Crystal record: Zr3RhNi2 (P4/mmm)

This crystal was derived from Sc3RhNi2 (P4/mmm) by replacing Sc by Zr.

The geometry is from r2SCAN (500 eV cutoff) under symmetry constraints. Values from the hybrid HSE06, PBEsol and the machine-learned potential SevenNet-l3i5 follow a separate relaxation.

Computing times, on virtual CPUs of a shared AMD EPYC server
Method | k-points | One run
r2SCAN | 12×12×4 | 47 s on 1 CPU
PBEsol | 12×12×4 | 33 s on 1 CPU
r2SCAN+rVV10 | 12×12×4 | 31 s on 1 CPU
HSE06 | 10×10×3 | 48 s on 4 CPUs
HSE12s | 10×10×3 | 52 s on 4 CPUs
SevenNet-l3i5 | n/a | under 1 s on 1 CPU
One run is the wall time to compute the 6-atom cell from scratch, at fixed geometry with those k-points, plus any analysis of its bands, orbitals and charges, which differs between methods.

A machine-learned potential finds that this structure, once disturbed, distorts and gains at least 66 meV per atom. The properties listed below are for a state with no moment on Ni. HSE06 tends to make a metal's bands too wide and its moments too large, so a GGA is often nearer to measurement. The density of states is a broadened average over interpolated bands, and can be 20% or more from the value at the Fermi level itself. A review of the runs doubts the density of states and highest phonon at Γ from HSE06 and HSE12s, as this method may have relaxed the cell to another structure than the given one.

Property | Method and value
Formation energy (eV/atom) | r2SCAN gives −0.481, HSE06 gives −0.506, PBEsol gives −0.488, SevenNet-l3i5 gives −0.511
Volume per atom (Å³) | r2SCAN gives 16.77, HSE06 gives 16.75, PBEsol gives 16.35, SevenNet-l3i5 gives 17.18
Bulk modulus (GPa) | PBEsol gives 160, SevenNet-l3i5 gives 163
Density of states at E_F (states/eV per atom) | r2SCAN gives 1.01, HSE06 gives 0.69, PBEsol gives 1.09
Highest phonon at Γ (cm⁻¹) | r2SCAN gives 187, HSE06 gives 200, PBEsol gives 186, SevenNet-l3i5 gives 192

It has no band gap in r2SCAN, and the states at the Fermi level are mainly Zr d and Ni d. It has none in HSE06 or HSE12s either.

At 0 K, r2SCAN finds no imaginary vibration at the zone centre, though HSE06 finds it unstable against strain.

The crystal is tetragonal (P4/mmm). Its primitive cell in POSCAR format:
Zr3RhNi2
1.0
3.2252 0 0
0 3.2252 0
0 0 9.6741
Zr Ni Rh
3 2 1
Direct
0 0 0
0 0 0.3268
0 0 0.6732
0.5 0.5 0.1706
0.5 0.5 0.8294
0.5 0.5 0.5